Relaxed structures: PbSi4O9

In PbSi4O9, a fraction x of the Si atoms was replaced by Ge. Every composition used one cell of 28 atoms with 8 of these sites, and the atoms and the lattice relaxed.

Pb2Si5Ge3O18 (Pm), relaxed in PBEsol (VASP):
{"group": "Pm", "cell": {"a": 6.419, "b": 9.654, "c": 6.516, "beta": 118.79}, "sites": [["Ge", "1a", 0.9627, 0, 0.5387], ["Ge", "1b", 0.4589, 0.5, 0.0294], ["Ge", "1b", 0.5779, 0.5, 0.552], ["O", "1a", 0.3999, 0, 0.1447], ["O", "1a", 0.7235, 0, 0.5998], ["O", "1a", 0.8572, 0, 0.2355], ["O", "1b", 0.3767, 0.5, 0.2523], ["O", "1b", 0.7702, 0.5, 0.1449], ["O", "1b", 0.8735, 0.5, 0.6006], ["O", "2c", 0.0995, 0.1528, 0.682], ["O", "2c", 0.1333, 0.3595, 0.4466], ["O", "2c", 0.3128, 0.141, 0.4364], ["O", "2c", 0.3162, 0.3477, 0.8915], ["O", "2c", 0.5549, 0.1403, 0.8829], ["O", "2c", 0.5831, 0.347, 0.6971], ["Pb", "2c", 0.9991, 0.2499, 0.9823], ["Si", "1a", 0.4383, 0, 0.4149], ["Si", "1a", 0.5765, 0, 0.026], ["Si", "1b", 0.986, 0.5, 0.4214], ["Si", "2c", 0.3337, 0.247, 0.6677]]}

PbSi2Ge2O9 (Ama2), relaxed in PBEsol (VASP):
{"group": "Ama2", "cell": {"a": 9.707, "b": 6.401, "c": 11.588}, "sites": [["Ge", "4b", 0.25, 0.3023, 0.2718], ["Ge", "4b", 0.25, 0.4437, 0.0136], ["O", "4b", 0.25, 0.0738, 0.7961], ["O", "4b", 0.25, 0.199, 0.5721], ["O", "4b", 0.25, 0.2505, 0.1235], ["O", "8c", 0.0992, 0.237, 0.3457], ["O", "8c", 0.0997, 0.372, 0.9433], ["O", "8c", 0.1094, 0.4083, 0.7237], ["Pb", "4a", 0, 0, 0.9877], ["Si", "4a", 0, 0, 0.3339], ["Si", "4b", 0.25, 0.2755, 0.7093]]}

PbSiGe3O9 (P-6c2), unstable to distortion according to a learned potential, relaxed in PBEsol (VASP):
{"group": "P-6c2", "cell": {"a": 6.572, "c": 9.872}, "sites": [["Ge", "6k", 0.1143, 0.3541, 0.25], ["O", "6k", 0.0428, 0.4616, 0.75], ["O", "12l", 0.2375, 0.0246, 0.1006], ["Pb", "2e", "2/3", "1/3", 0], ["Si", "2a", 0, 0, 0]]}

PbGe4O9 (P-6c2), unstable to distortion according to a learned potential, relaxed in PBEsol (VASP):
{"group": "P-6c2", "cell": {"a": 6.645, "c": 10.091}, "sites": [["Ge", "2c", "1/3", "2/3", 0], ["Ge", "6k", 0.4429, 0.0269, 0.25], ["O", "6k", 0.3822, 0.1242, 0.75], ["O", "12l", 0.112, 0.4153, 0.1034], ["Pb", "2a", 0, 0, 0]]}
